Relaxed structures: LiMnPO5

In LiMnPO5, every Li atom was replaced by Na, Cu or Ag. Each began in the structure of LiMnPO5, and the atoms and the lattice relaxed within its symmetry.

LiMnPO5 (P-1), spin-polarized, relaxed in r2SCAN (VASP):
{"group": "P-1", "cell": {"a": 5.086, "b": 5.183, "c": 6.814, "alpha": 106.65, "beta": 107.13, "gamma": 99.32}, "sites": [["Li", "2i", 0.2708, 0.6466, 0.2508], ["Mn", "1a", 0, 0, 0], ["Mn", "1b", 0, 0, 0.5], ["O", "2i", 0.0989, 0.947, 0.2599], ["O", "2i", 0.1092, 0.6664, 0.8779], ["O", "2i", 0.255, 0.782, 0.5806], ["O", "2i", 0.3112, 0.3386, 0.649], ["O", "2i", 0.3724, 0.2295, 0.0773], ["P", "2i", 0.3225, 0.6467, 0.7565]]}

LiMnPO5 (P-1), spin-polarized, relaxed in PBEsol (VASP):
{"group": "P-1", "cell": {"a": 5.09, "b": 5.192, "c": 6.798, "alpha": 106.56, "beta": 106.78, "gamma": 99.89}, "sites": [["Li", "2i", 0.2742, 0.6538, 0.2504], ["Mn", "1a", 0, 0, 0], ["Mn", "1b", 0, 0, 0.5], ["O", "2i", 0.0925, 0.9503, 0.2589], ["O", "2i", 0.1045, 0.6645, 0.8778], ["O", "2i", 0.2575, 0.7878, 0.5801], ["O", "2i", 0.3108, 0.3404, 0.6466], ["O", "2i", 0.3733, 0.2254, 0.074], ["P", "2i", 0.3211, 0.6493, 0.7562]]}

NaMnPO5 (P-1), spin-polarized, relaxed in PBEsol (VASP):
{"group": "P-1", "cell": {"a": 5.277, "b": 5.277, "c": 6.802, "alpha": 105.01, "beta": 105.0, "gamma": 104.75}, "sites": [["Mn", "1a", 0, 0, 0], ["Mn", "1b", 0, 0, 0.5], ["Na", "2i", 0.3295, 0.6705, 0.25], ["O", "2i", 0.0623, 0.9375, 0.25], ["O", "2i", 0.1111, 0.6882, 0.8787], ["O", "2i", 0.241, 0.3857, 0.5902], ["O", "2i", 0.3118, 0.889, 0.6213], ["O", "2i", 0.3857, 0.241, 0.0903], ["P", "2i", 0.3152, 0.6849, 0.75]]}

CuMnPO5 (P-1), spin-polarized, relaxed in PBEsol (VASP):
{"group": "P-1", "cell": {"a": 5.216, "b": 5.415, "c": 6.955, "alpha": 107.1, "beta": 107.98, "gamma": 93.79}, "sites": [["Cu", "2i", 0.3782, 0.7542, 0.7851], ["Mn", "1a", 0, 0, 0], ["Mn", "1b", 0, 0, 0.5], ["O", "2i", 0.0771, 0.9281, 0.7508], ["O", "2i", 0.2581, 0.7761, 0.441], ["O", "2i", 0.2885, 0.3885, 0.1373], ["O", "2i", 0.2981, 0.2989, 0.6354], ["O", "2i", 0.3223, 0.8519, 0.1136], ["P", "2i", 0.3876, 0.6833, 0.265]]}

AgMnPO5 (P-1), spin-polarized, relaxed in PBEsol (VASP):
{"group": "P-1", "cell": {"a": 5.344, "b": 5.349, "c": 6.889, "alpha": 105.45, "beta": 105.33, "gamma": 104.23}, "sites": [["Ag", "2i", 0.3273, 0.6733, 0.7489], ["Mn", "1a", 0, 0, 0], ["Mn", "1b", 0, 0, 0.5], ["O", "2i", 0.063, 0.9364, 0.7498], ["O", "2i", 0.1124, 0.694, 0.3764], ["O", "2i", 0.2372, 0.3858, 0.0939], ["O", "2i", 0.3056, 0.8865, 0.1225], ["O", "2i", 0.3862, 0.2363, 0.5939], ["P", "2i", 0.3144, 0.6853, 0.2496]]}
